Monoclinic Sr2MgCd3Sb2Bi2 from first principles

Sr2MgCd3Sb2Bi2 was built from SrMg2SbBi (P3m1; itself made from SrMg2Sb2 by substitution) by replacing 75% of the Mg by Cd in an ordered pattern.

Our DFT code relaxed the cell in r2SCAN, with our DFT code's soft PAW datasets, plane waves to 500 eV, Gaussian smearing of 0.1 eV. That geometry also served for the hybrid HSE06 (our DFT code). A copy was also relaxed with PBEsol (our DFT code).

Computing times, on virtual CPUs of a shared Intel Xeon server
Method | k-points | One run
r2SCAN (our DFT code) | 7×7×7 | 2.2 min on 8 CPUs
r2SCAN (VASP) | 7×7×7 | not given
PBEsol (our DFT code) | 7×7×7 | 84 s on 8 CPUs
HSE06 (our DFT code) | 4×4×4 | 9.6 min on 8 CPUs
One run is the wall time to compute the 10-atom cell from scratch, at fixed geometry with those k-points, plus any analysis of its bands, orbitals and charges, which differs between methods.

Spin-orbit coupling is left out of the properties listed below, though the crystal holds Bi and Sb. The density of states is a broadened average over interpolated bands, and can be 20% or more from the value at the Fermi level itself.

{"space_group": "Cm (No. 8)", "abc_angstrom": [17.916, 4.791, 8.288], "angles": [90, 117.55, 90], "sites": [["Cd", "2a", 0.8147, 0, 0.1472], ["Cd", "2a", 0.3167, 0, 0.6501], ["Cd", "2a", 0.1843, 0, 0.8502], ["Mg", "2a", 0.6914, 0, 0.3594], ["Sr", "2a", 0.9948, 0, 0.9942], ["Sr", "2a", 0.5007, 0, 0.5015], ["Sb", "2a", 0.3732, 0, 0.0409], ["Sb", "2a", 0.8743, 0, 0.5394], ["Bi", "2a", 0.6239, 0, 0.9638], ["Bi", "2a", 0.126, 0, 0.4531]]}

Band gap (eV): r2SCAN gives 0.36, HSE06 gives 0.57, PBEsol gives 0.00
Formation energy (eV/atom): r2SCAN gives −0.643, PBEsol gives −0.503
Volume per atom (Å³): r2SCAN gives 31.54, PBEsol gives 30.47
Density of states within 0.4 eV of E_F (states/eV per atom): PBEsol gives 0.05

In r2SCAN the gap is nearly direct in this ordered cell; the valence edge is mainly Bi p and Sb p; the conduction edge is mainly Cd s.

At 0 K, the machine-learned potential PET-OMat-S finds no imaginary vibration in a supercell of 40 atoms.